Computed properties of CaTl2I4 (C2/m)

The starting structure is a calculated one from the Alexandria database (agm003450611).

Our DFT code relaxed the cell in PBEsol, with our DFT code's soft PAW datasets, plane waves to 420 eV, Gaussian smearing of 0.02 eV. That geometry also served for the hybrid HSE06 (VASP). A copy was also relaxed with the machine-learned potential MACE-MPA-0.

Computing times, on virtual CPUs of a shared AMD EPYC server
Method | k-points | One run
PBEsol (our DFT code) | 6×6×3 | 57 s on 1 CPU
Hartree-Fock (VASP) | 3×3×2 | not given
HSE06 (VASP) | 3×3×2 | not given
MACE-MPA-0 | n/a | under 1 s on 1 CPU
One run is the wall time to compute the 7-atom cell from scratch, at fixed geometry with those k-points, plus any analysis of its bands, orbitals and charges, which differs between methods.

Spin-orbit coupling is left out of the properties listed below, though the crystal holds I and Tl. The formation energy's elemental references include the I2 molecule. A review of the runs doubts the mean static permittivity, band gap and volume per atom from PBEsol (our DFT code), Hartree-Fock (VASP) and HSE06 (VASP), as the cell's symmetry or starting geometry may have kept it from a lower structure.

Property | Method and value
Band gap (eV) | PBEsol gives 2.30, HSE06 gives 3.15
Formation energy (eV/atom) | PBEsol gives −1.184, MACE-MPA-0 gives −1.207
Volume per atom (Å³) | PBEsol gives 40.39, MACE-MPA-0 gives 45.90
Mean static permittivity | PBEsol gives 12.0
Bulk modulus (GPa) | MACE-MPA-0 gives 9
Harmonic-mean electron mass (m_e) | PBEsol gives 0.449

In PBEsol the gap is indirect; the valence edge is mainly I p. Hartree-Fock typically makes a semiconductor's gap 5.9 eV too wide. Hartree-Fock in the program VASP disagrees on the band gap, giving 8.25 eV. Local-orbital LDA in the program SIESTA has no result, as its relaxation didn't settle in 14 steps. r2SCAN in our DFT code has no result, as its relaxation didn't settle in 14 steps.

At 0 K, PBEsol finds almost no stiffness against one strain.

The crystal is monoclinic, C2/m (No. 12), with a = 14.958 Å, b = 4.585 Å, c = 9.361 Å, β = 118.3°. Its sites are Ca 2a (0, 0, 0); I 4i (0.0967, 0, 0.373), 4i (0.6481, 0, 0.028); Tl 4i (0.3112, 0, 0.329).